Crystal record: In2B3As4Sb (Cm)

This crystal was derived from In2Al3P4Sb (Cm; itself made from AlP by substitution) by replacing P by As, then replacing Al by B.

How was it computed?
Structure relaxed by r2SCAN in a DFT program. Relaxed separately: the hybrid HSE06 and PBEsol.

Computing times, on virtual CPUs of a shared AMD EPYC server
Method | k-points | One run
r2SCAN | 8×8×8 | 2.4 min on 2 CPUs
PBEsol | 8×8×8 | 3 min on 1 CPU
HSE06 | 8×8×8 | 89 s on 16 CPUs
One run is the wall time to compute the 10-atom cell from scratch, at fixed geometry with those k-points, plus any analysis of its bands, orbitals and charges, which differs between methods.

Spin-orbit coupling is left out of the properties listed below, though the crystal holds Sb. The density of states is a broadened average over interpolated bands, and can be 20% or more from the value at the Fermi level itself.

Where are the atoms?
The crystal is monoclinic (Cm). Its primitive cell in extended XYZ format, in Å:
10
Lattice="0 -3.7621 0 -6.1463 1.8811 -0.0811 -1.7809 1.8811 -8.5122" pbc="T T T"
B -1.784 -1.881 -8.496
B -5.172 1.881 -7.117
B -2.718 -1.881 -1.287
As -5.787 0 -8.125
As -3.095 1.881 -6.844
As -5.986 1.881 -5.211
As -0.631 -1.881 -0.981
In -2.394 0 -5.239
In -5.693 0 -3.468
Sb -3.103 0 -2.522

What does the calculation predict?
Property | Method and value
Band gap (eV) | r2SCAN gives 0.04, HSE06 gives 0.41, PBEsol gives 0.00
Formation energy (eV/atom) | r2SCAN gives 0.089, HSE06 gives 0.103, PBEsol gives 0.178
Volume per atom (Å³) | r2SCAN gives 19.63, HSE06 gives 19.44, PBEsol gives 19.25
Density of states at E_F (states/eV per atom) | PBEsol gives 0.09
Highest phonon at Γ (cm⁻¹) | r2SCAN gives 610, PBEsol gives 608

The machine-learned potential MACE-MPA-0 disagrees on the highest TO phonon at Γ, giving 441 cm⁻¹.

What is known of its stability?
At 0 K, r2SCAN finds no imaginary vibration at the zone centre. In r2SCAN it is unstable against its elements.